Relaxed structures: K3NaCr2O8

In K3NaCr2O8, one K atom in 6 (14-fold site) was replaced by Rb or Sr. All runs used one cell of 28 atoms, in which the atoms and the lattice relaxed.

Rb substituting for K (14-fold site) in K3NaCr2O8 (P-3m1), 1 in 6, relaxed in r2SCAN (VASP):
28
Lattice="0 2.9221 -5.0612 0 2.9221 5.0612 15.0894 0 0" pbc="T T T"
O 6.095 2.922 -3.245
O 13.554 2.922 -3.245
Rb 1.183 2.922 -1.687
O 3.876 2.922 -1.687
Cr 5.511 2.922 -1.687
K 8.757 2.922 -1.687
O 11.332 2.922 -1.687
Cr 12.967 2.922 -1.687
O 6.095 1.573 -0.908
O 13.554 1.573 -0.908
O 6.095 4.271 -0.908
O 13.554 4.271 -0.908
K 3.8 0 0
Na 7.566 0 0
K 11.297 0 0
Na 15.065 0 0
O 1.497 1.575 0.909
O 9.038 1.575 0.909
O 1.497 4.269 0.909
O 9.038 4.27 0.909
Cr 2.088 2.922 1.687
O 3.726 2.922 1.687
K 6.337 2.922 1.687
Cr 9.626 2.922 1.687
O 11.264 2.922 1.687
K 13.85 2.922 1.687
O 1.497 2.922 3.242
O 9.038 2.922 3.243

Rb substituting for K (14-fold site) in K3NaCr2O8 (P-3m1), 1 in 6, relaxed in PBE (VASP):
28
Lattice="0 2.987 -5.1736 0 2.987 5.1736 15.3599 0 0" pbc="T T T"
O 6.209 2.987 -3.289
O 13.807 2.987 -3.289
Rb 1.262 2.987 -1.725
O 3.998 2.987 -1.725
Cr 5.633 2.987 -1.725
K 8.976 2.987 -1.725
O 11.592 2.987 -1.725
Cr 13.229 2.987 -1.725
O 6.209 1.632 -0.942
O 13.807 1.632 -0.942
O 6.209 4.342 -0.942
O 13.807 4.342 -0.942
K 3.868 0 0
Na 7.704 0 0
K 11.501 0 0
Na 15.336 0 0
O 1.514 1.634 0.944
O 9.196 1.633 0.943
O 1.514 4.34 0.944
O 9.196 4.341 0.943
Cr 2.096 2.987 1.725
O 3.735 2.987 1.725
K 6.387 2.987 1.725
Cr 9.775 2.987 1.725
O 11.413 2.987 1.725
K 14.034 2.987 1.725
O 1.514 2.987 3.287
O 9.196 2.987 3.288

Sr substituting for K (14-fold site) in K3NaCr2O8 (P-3m1), 1 in 6, spin-polarized, relaxed in r2SCAN (VASP):
28
Lattice="0 2.8955 -5.0152 0 2.8955 5.0152 14.8252 0 0" pbc="T T T"
O 5.885 2.896 -3.219
O 13.469 2.896 -3.211
Sr 1.195 2.896 -1.672
O 3.61 2.896 -1.672
Cr 5.279 2.896 -1.672
K 8.583 2.896 -1.672
O 11.177 2.896 -1.672
Cr 12.817 2.896 -1.672
O 5.885 1.556 -0.898
O 13.469 1.562 -0.902
O 5.885 4.235 -0.898
O 13.469 4.229 -0.902
Na 0.008 0 0
K 3.688 0 0
Na 7.376 0 0
K 11.144 0 0
O 1.438 1.528 0.882
O 8.874 1.55 0.895
O 8.874 4.241 0.895
O 1.438 4.263 0.882
Cr 2.074 2.896 1.672
O 3.721 2.896 1.672
K 6.234 2.896 1.672
Cr 9.465 2.896 1.672
O 11.103 2.896 1.672
K 13.67 2.896 1.672
O 8.874 2.896 3.226
O 1.438 2.896 3.251

Sr substituting for K (14-fold site) in K3NaCr2O8 (P-3m1), 1 in 6, spin-polarized, relaxed in PBE (VASP):
28
Lattice="0 2.957 -5.1216 0 2.957 5.1216 15.0354 0 0" pbc="T T T"
O 5.941 2.957 -3.262
O 13.701 2.957 -3.255
Sr 1.253 2.957 -1.707
O 3.666 2.957 -1.707
Cr 5.344 2.957 -1.707
K 8.769 2.957 -1.707
O 11.413 2.957 -1.707
Cr 13.055 2.957 -1.707
O 5.941 1.61 -0.93
O 13.701 1.617 -0.933
O 5.941 4.304 -0.93
O 13.701 4.297 -0.933
Na 0.019 0 0
K 3.757 0 0
Na 7.463 0 0
K 11.291 0 0
O 1.471 1.583 0.914
O 8.984 1.605 0.926
O 1.471 4.33 0.914
O 8.984 4.309 0.926
Cr 2.084 2.957 1.707
O 3.725 2.957 1.707
K 6.27 2.957 1.707
Cr 9.568 2.957 1.707
O 11.207 2.957 1.707
K 13.805 2.957 1.707
O 1.471 2.957 3.293
O 8.984 2.957 3.269
